Tetragonal Ta2NbIr from first principles

The starting structure is a calculated one from the Open Quantum Materials Database.

Method
We optimised the atoms and lattice with plane-wave r2SCAN in our DFT code, keeping the symmetry. We then ran LDA+SOC (VASP) on the result. For comparison we relaxed it with the hybrid HSE06 (our DFT code) and PBEsol (our DFT code).

Computing times, on virtual CPUs of a shared AMD EPYC server
Method | k-points | One run
r2SCAN (our DFT code) | 9×9×12 | 35 s on 1 CPU
r2SCAN (GPAW) | 9×9×12 | not given
PBEsol (our DFT code) | 9×9×12 | 18 s on 1 CPU
LDA+SOC (VASP) | 9×9×12 | not given
r2SCAN-L (VASP) | 9×9×12 | not given
r2SCAN+SOC (our DFT code) | 9×9×12 | 47 s on 1 CPU
HSE06 (our DFT code) | 7×7×10 | 22 s on 4 CPUs
PBEsol+DMFT (w2dynamics) | 16×12×12 | not given
One run is the wall time to compute the 4-atom cell from scratch, at fixed geometry with those k-points, plus any analysis of its bands, orbitals and charges, which differs between methods. DMFT's k-points and times are for primitive cells, which can have fewer atoms, and one run covers its bands and all the iterations of its loop.

The Fermi velocity is from interpolated bands, which at times puts it 10 to 20% too low. HSE06 tends to make a metal's bands too wide and its moments too large, so a GGA is often nearer to measurement. The density of states is a broadened average over interpolated bands, and can be 20% or more from the value at the Fermi level itself.

Properties
Formation energy (eV/atom): r2SCAN gives −0.411, HSE06 gives −0.478, PBEsol gives −0.368
Volume per atom (Å³): r2SCAN gives 16.81, HSE06 gives 16.69, PBEsol gives 16.51
Bulk modulus (GPa): PBEsol gives 248
Density of states at E_F (states/eV per atom): r2SCAN gives 0.63, HSE06 gives 0.47, PBEsol gives 0.68, LDA+SOC gives 0.69
Shear modulus (GPa): PBEsol gives 92
Debye temperature from elasticity (K): PBEsol gives 311
Highest phonon at Γ (cm⁻¹): HSE06 gives 249, PBEsol gives 243
Mean Fermi velocity (10⁵ m/s): r2SCAN gives 4.5, HSE06 gives 5.2, PBEsol gives 4.4, LDA+SOC gives 4.1

It has no band gap in r2SCAN, and the states at the Fermi level are mainly Ta d, Nb d and Ir d. It has none in HSE06 either. Dynamical mean-field theory (PBEsol+DMFT in w2dynamics; U = 3 eV and J = 0.48 eV on Nb d) describes the paramagnet at 600 K. Such results depend on U and J. The paramagnet is a Fermi liquid. It has a mass enhancement of 1.0 and no large unscreened d moment.

Stability
At 0 K, PBEsol finds no imaginary vibration at the zone centre, though the machine-learned potential PET-OMat-S finds it unstable, with imaginary vibration in a supercell of 64 atoms (down to 41i cm⁻¹).

Structure
The crystal is tetragonal (P4/mmm). Its primitive cell in POSCAR format:
Ta2NbIr
1.0
4.5131 0 0
0 4.5131 0
0 0 3.3009
Nb Ta Ir
1 2 1
Direct
0 0 0
0 0.5 0.5
0.5 0 0.5
0.5 0.5 0